Relaxed structures: VPt3S4Se4

In a sheet of VPt3S4Se4, one Pt atom in 9 (next to 3 S and 3 Se) was replaced by Fe or In. All runs used one cell of 36 atoms, in which the atoms and the in-plane lattice relaxed.

A sheet of VPt3S4Se4, spin-polarized, relaxed in r2SCAN:
36
Lattice="12.1041 0 0 0 10.7192 0 0 0 16.1064" pbc="T T F"
Se 8.066 0 6.494
Se 8.066 3.573 6.494
Se 8.066 7.146 6.494
Se 5.129 1.787 6.76
Se 11.033 1.787 6.831
Se 5.129 5.36 6.76
Se 11.033 5.36 6.831
Se 5.129 8.933 6.76
Se 11.033 8.933 6.831
S 2.004 0 6.933
S 2.004 3.573 6.933
S 2.004 7.146 6.933
Pt 3.071 1.787 8.126
Pt 8.872 1.787 8.11
Pt 3.071 5.36 8.126
Pt 8.872 5.36 8.11
Pt 3.071 8.933 8.126
Pt 8.872 8.933 8.11
Pt -0.001 0 8.195
V 6.35 0 8.163
Pt -0.001 3.573 8.195
V 6.35 3.573 8.163
Pt -0.001 7.146 8.195
V 6.35 7.146 8.163
S 4.138 0 9.273
S 4.138 3.573 9.273
S 4.138 7.146 9.273
S 1.014 1.787 9.433
S 1.014 5.36 9.433
S 1.014 8.933 9.433
Se 9.939 0 9.495
Se 9.939 3.573 9.495
Se 9.939 7.146 9.495
S 6.956 1.787 9.605
S 6.956 5.36 9.605
S 6.956 8.933 9.605

A sheet of VPt3S4Se4, spin-polarized, relaxed in PBEsol:
36
Lattice="12.0016 0 0 0 10.6088 0 0 0 16.1064" pbc="T T F"
Se 7.971 0 6.468
Se 7.971 3.536 6.468
Se 7.971 7.073 6.468
Se 5.133 1.768 6.784
Se 10.898 1.768 6.843
Se 5.133 5.304 6.784
Se 10.898 5.304 6.843
Se 5.133 8.841 6.784
Se 10.898 8.841 6.843
S 1.984 0 6.94
S 1.984 3.536 6.94
S 1.984 7.073 6.94
Pt 3.062 1.768 8.116
Pt 8.747 1.768 8.117
Pt 3.062 5.304 8.116
Pt 8.747 5.304 8.117
Pt 3.062 8.841 8.116
Pt 8.747 8.841 8.117
V 6.347 0 8.18
Pt 11.989 0 8.193
V 6.347 3.536 8.18
Pt 11.989 3.536 8.193
V 6.347 7.073 8.18
Pt 11.989 7.073 8.193
S 4.145 0 9.24
S 4.145 3.536 9.24
S 4.145 7.073 9.24
S 1.013 1.768 9.41
S 1.013 5.304 9.41
S 1.013 8.841 9.41
Se 9.847 0 9.502
Se 9.847 3.536 9.502
Se 9.847 7.073 9.502
S 6.875 1.768 9.627
S 6.875 5.304 9.627
S 6.875 8.841 9.627

A sheet of VPt3S4Se4, spin-polarized, relaxed in r2SCAN+rVV10:
36
Lattice="12.0363 0 0 0 10.6726 0 0 0 16.1064" pbc="T T F"
Se 8.021 0 6.486
Se 8.021 3.558 6.486
Se 8.021 7.115 6.486
Se 5.105 1.779 6.757
Se 10.97 1.779 6.823
Se 5.105 5.336 6.757
Se 10.97 5.336 6.823
Se 5.105 8.894 6.757
Se 10.97 8.894 6.823
S 1.993 0 6.926
S 1.993 3.558 6.926
S 1.993 7.115 6.926
Pt 3.055 1.779 8.127
Pt 8.817 1.779 8.108
Pt 3.055 5.336 8.127
Pt 8.817 5.336 8.108
Pt 3.055 8.894 8.127
Pt 8.817 8.894 8.108
V 6.322 0 8.164
Pt 12.034 0 8.195
V 6.322 3.558 8.164
Pt 12.034 3.558 8.195
V 6.322 7.115 8.164
Pt 12.034 7.115 8.195
S 4.117 0 9.281
S 4.117 3.558 9.281
S 4.117 7.115 9.281
S 1.008 1.779 9.439
S 1.008 5.336 9.439
S 1.008 8.894 9.439
Se 9.88 0 9.5
Se 9.88 3.558 9.5
Se 9.88 7.115 9.5
S 6.914 1.779 9.612
S 6.914 5.336 9.612
S 6.914 8.894 9.612

Fe substituting for Pt (next to 3 S and 3 Se) in a sheet of VPt3S4Se4, 1 in 9, spin-polarized, relaxed in r2SCAN+rVV10:
36
Lattice="12.0999 0 0 0 10.5643 0 0 0 16.1064" pbc="T T F"
Se 8.04 3.507 6.541
Se 8.04 7.057 6.541
Se 8.015 0 6.569
Se 5.075 1.756 6.696
Se 5.075 8.808 6.696
Se 11.044 1.692 6.84
Se 5.157 5.282 6.779
Se 11.09 5.282 6.788
Se 11.044 8.872 6.84
S 1.92 0 6.894
S 2.013 3.528 6.886
S 2.013 7.036 6.886
Pt 8.963 5.282 8.046
Pt 3.025 1.758 8.096
Pt 8.91 1.764 8.128
Pt 3.081 5.282 8.117
Pt 3.025 8.807 8.096
Pt 8.91 8.8 8.128
Fe 0.054 0 8.228
V 6.191 0 8.237
V 6.291 3.321 8.218
Pt 0.019 3.502 8.168
Pt 0.019 7.063 8.168
V 6.291 7.243 8.218
S 4.045 0 9.308
S 4.105 3.502 9.299
S 4.105 7.062 9.299
S 1.01 1.716 9.428
S 1.028 5.282 9.412
S 6.972 5.282 9.412
S 1.01 8.848 9.428
Se 10.041 0 9.489
Se 9.995 3.534 9.505
Se 9.995 7.031 9.505
S 7.019 1.727 9.682
S 7.019 8.838 9.682

In substituting for Pt (next to 3 S and 3 Se) in a sheet of VPt3S4Se4, 1 in 9, spin-polarized, relaxed in r2SCAN:
36
Lattice="12.1633 0 0 0 10.6953 0 0 0 16.1064" pbc="T T F"
Se 8.073 0 6.521
Se 8.04 3.584 6.527
Se 8.04 7.111 6.527
Se 10.985 1.894 6.733
Se 5.148 5.348 6.73
Se 10.985 8.801 6.733
S 2.202 0 6.812
Se 5.197 1.813 6.759
Se 11.051 5.348 6.811
Se 5.197 8.883 6.759
S 2.011 3.565 6.901
S 2.011 7.13 6.901
Pt 3.112 1.796 8.102
Pt 8.883 1.787 8.119
Pt 3.08 5.348 8.087
Pt 8.906 5.348 8.132
Pt 3.112 8.899 8.102
Pt 8.883 8.908 8.119
V 6.377 0 8.195
Pt 0 3.579 8.162
V 6.364 3.663 8.22
V 6.364 7.032 8.22
Pt 0 7.116 8.162
In 0.073 0 8.264
S 4.163 0 9.254
S 4.16 3.59 9.269
S 4.16 7.105 9.269
S 1.041 5.348 9.398
S 1.142 1.961 9.507
Se 10.015 3.553 9.481
Se 10.015 7.143 9.481
S 1.142 8.734 9.507
Se 9.819 0 9.589
S 6.955 1.818 9.601
S 6.955 8.878 9.601
S 7.035 5.348 9.703

In substituting for Pt (next to 3 S and 3 Se) in a sheet of VPt3S4Se4, 1 in 9, spin-polarized, relaxed in PBEsol:
36
Lattice="12.0499 0 0 0 10.6024 0 0 0 16.1064" pbc="T T F"
Se 7.98 0 6.502
Se 7.958 3.548 6.492
Se 7.958 7.054 6.492
Se 10.846 1.878 6.744
Se 10.846 8.724 6.744
S 2.189 0 6.83
Se 5.194 1.787 6.788
Se 5.129 5.301 6.751
Se 10.931 5.301 6.809
Se 5.194 8.816 6.788
S 1.991 3.53 6.917
S 1.991 7.072 6.917
Pt 3.103 1.782 8.105
Pt 8.743 1.774 8.124
Pt 3.061 5.301 8.087
Pt 8.789 5.301 8.119
Pt 3.103 8.821 8.105
Pt 8.743 8.829 8.124
V 6.377 0 8.22
Pt 12.037 3.546 8.161
V 6.354 3.651 8.212
V 6.354 6.951 8.212
Pt 12.037 7.056 8.161
In 0.057 0 8.275
S 4.167 0 9.232
S 4.161 3.564 9.244
S 4.161 7.038 9.244
S 1.027 5.301 9.383
S 1.142 1.954 9.496
Se 9.9 3.524 9.469
Se 9.9 7.079 9.469
S 1.142 8.648 9.496
Se 9.685 0 9.592
S 6.849 1.812 9.616
S 6.849 8.79 9.616
S 6.978 5.301 9.72

In substituting for Pt (next to 3 S and 3 Se) in a sheet of VPt3S4Se4, 1 in 9, spin-polarized, relaxed in r2SCAN+rVV10:
36
Lattice="12.0975 0 0 0 10.644 0 0 0 16.1064" pbc="T T F"
Se 8.031 0 6.509
Se 8 3.568 6.516
Se 8 7.076 6.516
Se 10.926 1.881 6.729
Se 5.119 5.322 6.725
Se 10.926 8.763 6.729
S 2.187 0 6.808
Se 5.171 1.804 6.757
Se 10.993 5.322 6.804
Se 5.171 8.84 6.757
S 1.999 3.547 6.896
S 1.999 7.097 6.896
Pt 3.096 1.787 8.105
Pt 8.828 1.779 8.117
Pt 3.064 5.322 8.089
Pt 8.857 5.322 8.129
Pt 3.096 8.857 8.105
Pt 8.828 8.865 8.117
V 6.351 0 8.192
Pt 12.095 3.561 8.164
V 6.337 3.65 8.215
V 6.337 6.994 8.215
Pt 12.095 7.083 8.164
In 0.07 0 8.269
S 4.143 0 9.263
S 4.14 3.573 9.279
S 4.14 7.071 9.279
S 1.034 5.322 9.407
S 1.135 1.952 9.517
Se 9.958 3.535 9.486
Se 9.958 7.109 9.486
S 1.135 8.693 9.517
Se 9.762 0 9.593
S 6.91 1.81 9.603
S 6.91 8.834 9.603
S 6.998 5.322 9.705
